Relaxed structures: YTh3

Films of YTh3 with (111) faces were cut to different thicknesses. Each has the bulk's composition, and bare surfaces. The in-plane lattice was held at the bulk's, and all atoms relaxed.

The (111) surface of YTh3 (Pm-3m), 5.7 Å film, relaxed in r2SCAN:
8
Lattice="7.1534 0 0 -3.5767 6.195 0 0 0 15.8654" pbc="T T F"
Y 3.577 2.065 6.337
Th 0 2.146 6.635
Th -1.718 5.122 6.635
Th 1.718 5.122 6.635
Th 1.859 1.073 9.231
Th 5.295 1.073 9.231
Th 3.577 4.049 9.231
Y 0 4.13 9.528

The (111) surface of YTh3 (Pm-3m), 5.7 Å film, relaxed in PBEsol:
8
Lattice="7.0187 0 0 -3.5093 6.0784 0 0 0 15.8654" pbc="T T F"
Y 3.509 2.026 6.366
Th 0 2.092 6.651
Th -1.697 5.032 6.651
Th 1.697 5.032 6.651
Th 1.812 1.046 9.215
Th 5.207 1.046 9.215
Th 3.509 3.986 9.215
Y 0 4.052 9.5

The (111) surface of YTh3 (Pm-3m), 5.7 Å film, relaxed in r2SCAN+D3(BJ):
8
Lattice="7.1098 0 0 -3.5549 6.1573 0 0 0 15.8654" pbc="T T F"
Y 3.555 2.052 6.33
Th 0 2.13 6.628
Th -1.71 5.092 6.628
Th 1.71 5.092 6.628
Th 1.845 1.065 9.238
Th 5.265 1.065 9.238
Th 3.555 4.027 9.238
Y 0 4.105 9.535

The (111) surface of YTh3 (Pm-3m), 8.6 Å film, relaxed in r2SCAN:
12
Lattice="7.1534 0 0 -3.5767 6.195 0 0 0 18.7307" pbc="T T F"
Th 0 2.108 6.536
Y 3.577 2.065 6.529
Th -1.751 5.141 6.536
Th 1.751 5.141 6.536
Th 1.788 1.033 9.365
Th 5.365 1.033 9.365
Y 0 4.13 9.365
Th 3.577 4.13 9.365
Y 0 0 12.202
Th -1.751 3.119 12.195
Th 1.751 3.119 12.195
Th 0 6.152 12.195

The (111) surface of YTh3 (Pm-3m), 8.6 Å film, relaxed in PBEsol:
12
Lattice="7.0187 0 0 -3.5093 6.0784 0 0 0 18.7307" pbc="T T F"
Y 3.509 2.026 6.588
Th 0 2.064 6.586
Th -1.722 5.046 6.586
Th 1.722 5.046 6.586
Th 1.755 1.013 9.365
Th 5.264 1.013 9.365
Y 0 4.052 9.365
Th 3.509 4.052 9.365
Y 0 0 12.143
Th -1.722 3.058 12.144
Th 1.722 3.058 12.144
Th 0 6.04 12.144

The (111) surface of YTh3 (Pm-3m), 8.6 Å film, relaxed in r2SCAN+D3(BJ):
12
Lattice="7.1098 0 0 -3.5549 6.1573 0 0 0 18.7307" pbc="T T F"
Th 0 2.096 6.535
Y 3.555 2.052 6.528
Th -1.739 5.109 6.535
Th 1.739 5.109 6.535
Th 1.777 1.026 9.365
Th 5.332 1.026 9.365
Y 0 4.105 9.365
Th 3.555 4.105 9.365
Y 0 0 12.203
Th -1.739 3.101 12.196
Th 1.739 3.101 12.196
Th 0 6.113 12.196

The (111) surface of YTh3 (Pm-3m), 11.5 Å film, relaxed in r2SCAN:
16
Lattice="7.1534 0 0 -3.5767 6.195 0 0 0 21.5961" pbc="T T F"
Y 3.577 2.065 6.426
Th 0 2.153 6.537
Th -1.712 5.118 6.537
Th 1.712 5.118 6.537
Th 1.805 1.042 9.279
Th 5.348 1.042 9.279
Th 3.577 4.11 9.279
Y 0 4.13 9.479
Y 0 0 12.117
Th 3.577 0.02 12.317
Th 1.805 3.088 12.317
Th 5.348 3.088 12.317
Th 0 1.977 15.059
Th -1.865 5.207 15.059
Th 1.865 5.207 15.059
Y 3.577 2.065 15.17

The (111) surface of YTh3 (Pm-3m), 11.5 Å film, relaxed in PBEsol:
16
Lattice="7.0187 0 0 -3.5093 6.0784 0 0 0 21.5961" pbc="T T F"
Y 3.509 2.026 6.536
Th 0 2.085 6.612
Th -1.704 5.036 6.612
Th 1.704 5.036 6.612
Th 1.769 1.021 9.328
Th 5.25 1.021 9.328
Th 3.509 4.036 9.328
Y 0 4.052 9.494
Y 0 0 12.102
Th 3.509 0.017 12.268
Th 1.769 3.031 12.268
Th 5.25 3.031 12.268
Th 0 1.968 14.984
Th -1.805 5.095 14.984
Th 1.805 5.095 14.984
Y 3.509 2.026 15.061

The (111) surface of YTh3 (Pm-3m), 11.5 Å film, relaxed in r2SCAN+D3(BJ):
16
Lattice="7.1098 0 0 -3.5549 6.1573 0 0 0 21.5961" pbc="T T F"
Y 3.555 2.052 6.441
Th 0 2.132 6.543
Th -1.708 5.091 6.543
Th 1.708 5.091 6.543
Th 1.794 1.036 9.293
Th 5.316 1.036 9.293
Th 3.555 4.086 9.293
Y 0 4.105 9.482
Y 0 0 12.114
Th 3.555 0.019 12.303
Th 1.794 3.069 12.303
Th 5.316 3.069 12.303
Th 0 1.972 15.053
Th -1.847 5.171 15.053
Th 1.847 5.171 15.053
Y 3.555 2.052 15.155
